Relaxed structures: Cs2Li2SiO4

Biaxial strain was applied to Cs2Li2SiO4 in the (100) plane. Positive strain is tensile. Indices refer to the conventional cell of the ordered crystal (P-1). The atoms and the rest of the lattice relaxed, so that the only stress is the imposed one.

Cs2Li2SiO4 (P-1), relaxed in PBE (VASP):
{"group": "P-1", "cell": {"a": 5.598, "b": 5.802, "c": 9.518, "alpha": 84.15, "beta": 77.12, "gamma": 86.93}, "sites": [["Cs", "2i", 0.2152, 0.2655, 0.9843], ["Cs", "2i", 0.4873, 0.8517, 0.7093], ["Li", "2i", 0.0636, 0.811, 0.5605], ["Li", "2i", 0.3035, 0.411, 0.5793], ["O", "2i", 0.0067, 0.5566, 0.7063], ["O", "2i", 0.0792, 0.1401, 0.6087], ["O", "2i", 0.2599, 0.7972, 0.1358], ["O", "2i", 0.3481, 0.6392, 0.4026], ["Si", "2i", 0.1381, 0.6843, 0.2995]]}

Cs2Li2SiO4 (P-1), -1.2% biaxial strain in the (100) plane, relaxed in PBE (VASP):
{"group": "P-1", "cell": {"a": 5.636, "b": 5.733, "c": 9.404, "alpha": 84.15, "beta": 77.25, "gamma": 87.27}, "sites": [["Cs", "2i", 0.2155, 0.2682, 0.9837], ["Cs", "2i", 0.4843, 0.8506, 0.7118], ["Li", "2i", 0.0625, 0.813, 0.5613], ["Li", "2i", 0.3017, 0.4109, 0.58], ["O", "2i", 0.0068, 0.5593, 0.7082], ["O", "2i", 0.077, 0.1397, 0.6108], ["O", "2i", 0.2616, 0.7958, 0.1318], ["O", "2i", 0.348, 0.6395, 0.4019], ["Si", "2i", 0.1391, 0.6836, 0.2975]]}

Cs2Li2SiO4 (P-1), -2.4% biaxial strain in the (100) plane, relaxed in PBE (VASP):
{"group": "P-1", "cell": {"a": 5.663, "b": 5.677, "c": 9.289, "alpha": 77.4, "beta": 84.15, "gamma": 87.6}, "sites": [["Cs", "2i", 0.1507, 0.5183, 0.2857], ["Cs", "2i", 0.2709, 0.2158, 0.9827], ["Li", "2i", 0.1855, 0.9382, 0.4382], ["Li", "2i", 0.4107, 0.2997, 0.5806], ["O", "2i", 0.1392, 0.0748, 0.613], ["O", "2i", 0.2057, 0.7364, 0.8722], ["O", "2i", 0.36, 0.6525, 0.5986], ["O", "2i", 0.438, 0.9932, 0.2899], ["Si", "2i", 0.3169, 0.8599, 0.7045]]}

Cs2Li2SiO4 (P-1), -3.6% biaxial strain in the (100) plane, relaxed in PBE (VASP):
{"group": "P-1", "cell": {"a": 5.594, "b": 5.723, "c": 9.175, "alpha": 77.56, "beta": 84.15, "gamma": 87.99}, "sites": [["Cs", "2i", 0.1529, 0.5218, 0.2826], ["Cs", "2i", 0.2743, 0.2167, 0.981], ["Li", "2i", 0.1842, 0.9387, 0.4379], ["Li", "2i", 0.4103, 0.2972, 0.581], ["O", "2i", 0.1388, 0.0724, 0.6154], ["O", "2i", 0.2069, 0.7343, 0.8763], ["O", "2i", 0.359, 0.6533, 0.5989], ["O", "2i", 0.4355, 0.9936, 0.2878], ["Si", "2i", 0.3171, 0.8589, 0.7066]]}

Cs2Li2SiO4 (P-1), -3.6% biaxial strain in the (100) plane, other dimensions held, relaxed in PBE (VASP):
{"group": "P-1", "cell": {"a": 5.588, "b": 5.594, "c": 9.175, "alpha": 84.15, "beta": 77.56, "gamma": 87.04}, "sites": [["Cs", "2i", 0.2183, 0.2742, 0.9799], ["Cs", "2i", 0.4801, 0.8448, 0.7181], ["Li", "2i", 0.0654, 0.814, 0.5606], ["Li", "2i", 0.3037, 0.4084, 0.5806], ["O", "2i", 0.0085, 0.5634, 0.7115], ["O", "2i", 0.0811, 0.1371, 0.6128], ["O", "2i", 0.2604, 0.7951, 0.1246], ["O", "2i", 0.3482, 0.6419, 0.4012], ["Si", "2i", 0.1377, 0.6843, 0.2942]]}
